Relaxed structures: Al6P3As2Sb

One point defect at a time was put into Al6P3As2Sb: Al vacancy (site 1 of 6); As-on-P antisite (site 1 of 3); As vacancy (site 1 of 2). The perfect cell has 36 atoms. Its lattice was held, and the atoms relaxed.

A neutral Al vacancy (site 1 of 6) in Al6P3As2Sb (Cm), 36-atom cell, spin-polarized, relaxed in r2SCAN:
35
Lattice="6.6409 -6.0009 -0.001 6.6409 6.0009 -0.001 -4.8314 0 10.2368" pbc="T T T"
Al 6.723 -1.995 0.019
Al 6.723 1.995 0.019
Sb 4.138 -2.264 0.523
Sb 4.138 2.264 0.523
Al 10.07 -1.407 1.828
Al 3.459 0 1.815
Al 10.07 1.407 1.828
P 7.758 -1.975 2.201
P 1.119 0 2.2
P 7.758 1.975 2.201
Al 7.2 -4.002 3.433
Al 7.144 0 3.434
Al 7.2 4.002 3.433
As 4.758 -4.046 3.872
As 4.724 0 3.895
As 4.758 4.046 3.872
Al 4.083 -2.022 5.097
Al 4.083 2.022 5.097
Al 10.798 0 5.203
P 8.395 0 5.543
P 1.739 -1.993 5.551
P 1.739 1.993 5.551
Al 7.805 -2.007 6.763
Al 1.248 0 6.843
Al 7.805 2.007 6.763
As 5.366 -1.997 7.194
As 5.366 1.997 7.194
As -1.196 0 7.285
Al 4.741 -3.993 8.463
Al 4.833 0 8.528
Al 4.741 3.993 8.463
P 2.384 -3.952 8.86
P 2.384 3.952 8.86
P 2.453 0 8.981
Sb 8.004 0 10.126

A neutral Al vacancy (site 1 of 6) in Al6P3As2Sb (Cm), 36-atom cell, spin-polarized, relaxed in PBEsol:
35
Lattice="6.6284 -5.9923 0.0011 6.6284 5.9923 0.0011 -4.819 0 10.2154" pbc="T T T"
Al 6.712 -1.991 0.016
Al 6.712 1.991 0.016
Sb 4.131 -2.258 0.518
Sb 4.131 2.258 0.518
Al 10.06 -1.402 1.775
Al 3.458 0 1.812
Al 10.06 1.402 1.775
P 7.756 -1.969 2.188
P 1.115 0 2.18
P 7.756 1.969 2.188
Al 7.193 -3.992 3.421
Al 7.14 0 3.426
Al 7.193 3.992 3.421
As 4.747 -4.035 3.841
As 4.747 4.035 3.841
As 4.718 0 3.896
Al 4.076 -2.02 5.1
Al 4.076 2.02 5.1
Al 10.778 0 5.179
P 1.733 -1.995 5.541
P 8.381 0 5.532
P 1.733 1.995 5.541
Al 7.785 -1.998 6.761
Al 1.257 0 6.827
Al 7.785 1.998 6.761
As 5.35 -1.968 7.212
As 5.35 1.968 7.212
As -1.186 0 7.254
Al 4.731 -3.991 8.441
Al 4.731 3.991 8.441
Al 4.843 0 8.639
P 2.377 -3.953 8.852
P 2.377 3.953 8.852
P 2.443 0 8.962
Sb 7.978 0 10.145

A neutral Al vacancy (site 1 of 6) in Al6P3As2Sb (Cm), 36-atom cell, spin-polarized, relaxed in r2SCAN+D3(BJ)-ATM:
35
Lattice="6.6107 -5.9824 0.0036 6.6107 5.9824 0.0036 -4.8023 0 10.1971" pbc="T T T"
Al 6.696 -1.989 0.024
Al 6.696 1.989 0.024
Sb 4.12 -2.258 0.524
Sb 4.12 2.258 0.524
Al 10.03 -1.401 1.823
Al 3.442 0 1.809
Al 10.03 1.401 1.823
P 7.727 -1.97 2.199
P 1.108 0 2.185
P 7.727 1.97 2.199
Al 7.172 -3.992 3.424
Al 7.116 0 3.428
Al 7.172 3.992 3.424
As 4.739 -4.033 3.86
As 4.705 0 3.884
As 4.739 4.033 3.86
Al 4.068 -2.016 5.082
Al 4.068 2.016 5.082
Al 10.754 0 5.194
P 1.734 -1.986 5.532
P 8.36 0 5.531
P 1.734 1.986 5.532
Al 7.774 -2.002 6.744
Al 7.774 2.002 6.744
Al 1.254 0 6.823
As 5.345 -1.991 7.174
As 5.345 1.991 7.174
As -1.181 0 7.26
Al 4.723 -3.983 8.437
Al 4.723 3.983 8.437
Al 4.831 0 8.513
P 2.374 -3.942 8.831
P 2.374 3.942 8.831
P 2.456 0 8.954
Sb 7.945 0 10.089

A neutral As-on-P antisite (site 1 of 3) in Al6P3As2Sb (Cm), 36-atom cell, relaxed in r2SCAN:
36
Lattice="6.6409 -6.0009 -0.001 6.6409 6.0009 -0.001 -4.8314 0 10.2368" pbc="T T T"
Sb 4.235 -2.006 0.422
Sb 10.902 0 0.425
Sb 4.235 2.006 0.422
Al 10.146 -1.997 1.873
Al 3.516 0 1.874
Al 10.146 1.997 1.873
P 7.804 -2.004 2.197
P 1.172 0 2.186
P 7.804 2.004 2.197
Al 0.608 -1.999 3.428
Al 7.242 0 3.43
Al 0.608 1.999 3.428
As 4.823 -4.002 3.906
As 4.823 0 3.909
As 4.823 4.002 3.906
Al 4.162 -2.001 5.131
Al 10.79 0 5.127
Al 4.162 2.001 5.131
P 1.803 -2.003 5.53
P 8.435 0 5.539
P 1.803 2.003 5.53
Al 1.218 0 6.746
Al 1.252 -3.996 6.79
Al 1.252 3.996 6.79
As 5.461 -2.01 7.181
As -1.207 0 7.183
As 5.461 2.01 7.181
Al 4.757 -4 8.402
Al 4.816 0 8.39
Al 4.757 4 8.402
P 2.445 -4.013 8.901
As 2.44 0 8.906
P 2.445 4.013 8.901
Al 1.99 -2.05 10.232
Al -4.63 0 10.205
Al 1.99 2.05 10.232

A neutral As-on-P antisite (site 1 of 3) in Al6P3As2Sb (Cm), 36-atom cell, relaxed in PBEsol:
36
Lattice="6.6284 -5.9923 0.0011 6.6284 5.9923 0.0011 -4.819 0 10.2154" pbc="T T T"
Sb 4.228 -2.004 0.421
Sb 10.885 0 0.427
Sb 4.228 2.004 0.421
Al 10.125 -1.994 1.874
Al 3.509 0 1.872
Al 10.125 1.994 1.874
P 7.786 -2 2.197
P 1.168 0 2.183
P 7.786 2 2.197
Al 0.611 -1.996 3.421
Al 7.231 0 3.425
Al 0.611 1.996 3.421
As 4.818 -3.997 3.901
As 4.818 0 3.904
As 4.818 3.997 3.901
Al 4.153 -1.998 5.122
Al 10.767 0 5.121
Al 4.153 1.998 5.122
P 1.799 -2.001 5.519
P 8.418 0 5.531
P 1.799 2.001 5.519
Al 1.219 0 6.73
Al 1.255 -3.99 6.776
Al 1.255 3.99 6.776
As 5.456 -2.008 7.168
As -1.202 0 7.168
As 5.456 2.008 7.168
Al 4.748 -3.994 8.387
Al 4.81 0 8.375
Al 4.748 3.994 8.387
P 2.439 -4.008 8.884
As 2.434 0 8.89
P 2.439 4.008 8.884
Al 1.993 -2.05 10.214
Al -4.612 0 10.184
Al 1.993 2.05 10.214

A neutral As-on-P antisite (site 1 of 3) in Al6P3As2Sb (Cm), 36-atom cell, relaxed in r2SCAN+D3(BJ)-ATM:
36
Lattice="6.6107 -5.9824 0.0036 6.6107 5.9824 0.0036 -4.8023 0 10.1971" pbc="T T T"
Sb 4.216 -2 0.423
Sb 10.853 0 0.43
Sb 4.216 2 0.423
Al 10.101 -1.991 1.874
Al 3.501 0 1.87
Al 10.101 1.991 1.874
P 7.767 -1.997 2.195
P 1.166 0 2.18
P 7.767 1.997 2.195
Al 0.608 -1.993 3.417
Al 7.212 0 3.423
Al 0.608 1.993 3.417
As 4.804 -3.99 3.896
As 4.804 0 3.899
As 4.804 3.99 3.896
Al 4.147 -1.994 5.115
Al 10.744 0 5.117
Al 4.147 1.994 5.115
P 1.797 -1.997 5.512
P 8.399 0 5.525
P 1.797 1.997 5.512
Al 1.219 0 6.723
Al 1.252 -3.984 6.766
Al 1.252 3.984 6.766
As 5.442 -2.004 7.158
As -1.196 0 7.156
As 5.442 2.004 7.158
Al 4.742 -3.988 8.374
Al 4.8 0 8.363
Al 4.742 3.988 8.374
P 2.438 -4 8.871
As 2.433 0 8.876
P 2.438 4 8.871
Al 1.99 -2.044 10.197
Al -4.599 0 10.165
Al 1.99 2.044 10.197

A neutral As vacancy (site 1 of 2) in Al6P3As2Sb (Cm), 36-atom cell, relaxed in r2SCAN:
35
Lattice="6.6409 -6.0009 -0.001 6.6409 6.0009 -0.001 -4.8314 0 10.2368" pbc="T T T"
Al 0.263 0 0.005
Sb 10.915 0 0.336
Sb 4.196 -1.833 0.558
Sb 4.196 1.833 0.558
Al 10.181 -2.002 1.807
Al 10.181 2.002 1.807
P 7.801 -2.031 2.163
P 1.253 0 2.249
P 7.801 2.031 2.163
Al 3.675 0 2.627
Al 7.695 0 3.334
Al 0.577 -1.965 3.457
Al 0.577 1.965 3.457
As 4.792 -4.017 3.874
As 4.792 4.017 3.874
Al 4.085 -1.876 4.858
Al 4.085 1.876 4.858
Al 10.826 0 5.154
P 1.774 -1.992 5.545
P 1.774 1.992 5.545
P 8.447 0 5.569
Al 1.208 -3.978 6.798
Al 1.225 0 6.803
Al 1.208 3.978 6.798
As 5.38 -1.98 7.035
As 5.38 1.98 7.035
As -1.209 0 7.227
Al 4.752 0 8.318
Al 4.753 -3.973 8.42
Al 4.753 3.973 8.42
P 2.426 -3.993 8.911
P 2.444 0 8.9
P 2.426 3.993 8.911
Al 1.931 -1.987 10.19
Al 1.931 1.987 10.19

A neutral As vacancy (site 1 of 2) in Al6P3As2Sb (Cm), 36-atom cell, relaxed in PBEsol:
35
Lattice="6.6284 -5.9923 0.0011 6.6284 5.9923 0.0011 -4.819 0 10.2154" pbc="T T T"
Al 0.28 0 0.007
Sb 10.905 0 0.334
Sb 4.175 -1.812 0.566
Sb 4.175 1.812 0.566
Al 10.151 -1.996 1.807
Al 10.151 1.996 1.807
P 7.775 -2.033 2.161
P 1.272 0 2.242
P 7.775 2.033 2.161
Al 3.687 0 2.646
Al 7.647 0 3.335
Al 0.583 -1.957 3.45
Al 0.583 1.957 3.45
As 4.784 -4.008 3.869
As 4.784 4.008 3.869
Al 4.09 -1.854 4.836
Al 4.09 1.854 4.836
Al 10.798 0 5.149
P 1.784 -1.986 5.533
P 1.784 1.986 5.533
P 8.426 0 5.565
Al 1.213 -3.971 6.786
Al 1.231 0 6.79
Al 1.213 3.971 6.786
As 5.373 -1.979 7.013
As 5.373 1.979 7.013
As -1.202 0 7.216
Al 4.749 0 8.301
Al 4.744 -3.963 8.405
Al 4.744 3.963 8.405
P 2.42 -3.986 8.896
P 2.442 0 8.888
P 2.42 3.986 8.896
Al 1.923 -1.984 10.172
Al 1.923 1.984 10.172

A neutral As vacancy (site 1 of 2) in Al6P3As2Sb (Cm), 36-atom cell, relaxed in r2SCAN+D3(BJ)-ATM:
35
Lattice="6.6107 -5.9824 0.0036 6.6107 5.9824 0.0036 -4.8023 0 10.1971" pbc="T T T"
Al 0.269 0 0.007
Sb 10.868 0 0.34
Sb 4.173 -1.827 0.56
Sb 4.173 1.827 0.56
Al 10.129 -1.992 1.809
Al 10.129 1.992 1.809
P 7.758 -2.024 2.163
P 1.257 0 2.242
P 7.758 2.024 2.163
Al 3.673 0 2.626
Al 7.638 0 3.334
Al 0.578 -1.956 3.445
Al 0.578 1.956 3.445
As 4.772 -4.005 3.864
As 4.772 4.005 3.864
Al 4.079 -1.864 4.837
Al 4.079 1.864 4.837
Al 10.776 0 5.144
P 1.776 -1.984 5.525
P 1.776 1.984 5.525
P 8.406 0 5.557
Al 1.211 -3.965 6.776
Al 1.227 0 6.779
Al 1.211 3.965 6.776
As 5.362 -1.975 7.01
As 5.362 1.975 7.01
As -1.198 0 7.2
Al 4.738 0 8.29
Al 4.738 -3.96 8.393
Al 4.738 3.96 8.393
P 2.419 -3.98 8.882
P 2.438 0 8.871
P 2.419 3.98 8.882
Al 1.928 -1.981 10.155
Al 1.928 1.981 10.155
